Relaxed structures: Hf2CSi

Films of Hf2CSi with (100) faces were cut to different thicknesses. Each has the bulk's composition, and bare surfaces. Indices refer to the conventional cell of the ordered crystal (Pmn21). The in-plane lattice was held at the bulk's, and all atoms relaxed.

The (100) surface of Hf2CSi (Pmn21), 4.8 Å film, relaxed in PBEsol:
12
Lattice="7.079 0 0 0 5.4525 0 0 0 16.1981" pbc="T T F"
Hf 3.738 0.528 6.506
C 4.672 4.177 6.61
Hf 0.863 1.764 6.659
Si 1.427 4.541 6.704
C 2.345 1.217 8.099
Si 5.721 1.686 8.099
Hf 3.383 3.315 8.099
Hf 6.153 4.476 8.099
Hf 0.863 1.764 9.54
Si 1.427 4.541 9.494
C 4.672 4.177 9.588
Hf 3.738 0.528 9.692

The (100) surface of Hf2CSi (Pmn21), 6.4 Å film, relaxed in PBEsol:
16
Lattice="7.079 0 0 0 5.4525 0 0 0 17.7972" pbc="T T F"
Si 0.985 3.879 6.033
Hf 4.188 1.21 6.586
Hf 1.165 1.256 6.601
C 4.362 4.607 6.599
Hf 5.95 4.091 7.894
Hf 2.851 4.168 7.983
Si 6.233 1.386 8.071
C 2.671 1.215 8.164
C 4.408 3.941 9.633
Si 0.846 4.112 9.726
Hf 4.228 1.441 9.814
Hf 1.129 1.364 9.903
C 2.717 1.881 11.198
Hf 2.891 3.936 11.211
Hf 5.914 3.983 11.196
Si 6.094 1.152 11.764

The (100) surface of Hf2CSi (Pmn21), 8.0 Å film, relaxed in PBEsol:
20
Lattice="7.079 0 0 0 5.4525 0 0 0 19.3963" pbc="T T F"
Si 0.977 3.932 6.02
Hf 4.192 1.16 6.518
Hf 1.149 1.266 6.535
C 4.364 4.551 6.633
Si 6.209 1.42 8.012
Hf 2.845 4.079 8.013
Hf 5.931 4.139 7.963
C 2.69 1.342 8.055
Hf 1.177 1.253 9.698
Hf 4.208 1.568 9.698
C 4.389 3.9 9.698
Si 0.83 4.028 9.698
C 2.69 1.342 11.341
Si 6.209 1.42 11.385
Hf 2.845 4.079 11.383
Hf 5.931 4.139 11.433
C 4.364 4.551 12.763
Hf 4.192 1.16 12.879
Hf 1.149 1.266 12.861
Si 0.977 3.932 13.376

The (100) surface of Hf2CSi (Pmn21), 9.6 Å film, relaxed in PBEsol:
24
Lattice="7.079 0 0 0 5.4525 0 0 0 20.9954" pbc="T T F"
Si 0.941 3.916 5.97
Hf 4.204 1.167 6.529
Hf 1.139 1.276 6.537
C 4.347 4.562 6.575
Hf 2.835 4.008 7.944
Hf 5.929 4.123 7.888
Si 6.213 1.397 8.03
C 2.686 1.429 8.053
C 4.374 3.925 9.609
Si 0.844 4.066 9.641
Hf 1.19 1.306 9.75
Hf 4.201 1.541 9.739
Hf 5.889 4.032 11.246
Hf 2.878 4.267 11.256
C 2.705 1.198 11.386
Si 6.235 1.339 11.355
C 4.393 4.156 12.942
Si 0.866 4.123 12.965
Hf 4.244 1.282 13.051
Hf 1.15 1.396 13.107
C 2.732 1.835 14.42
Hf 2.875 3.893 14.466
Hf 5.94 4.002 14.458
Si 6.138 1.19 15.025
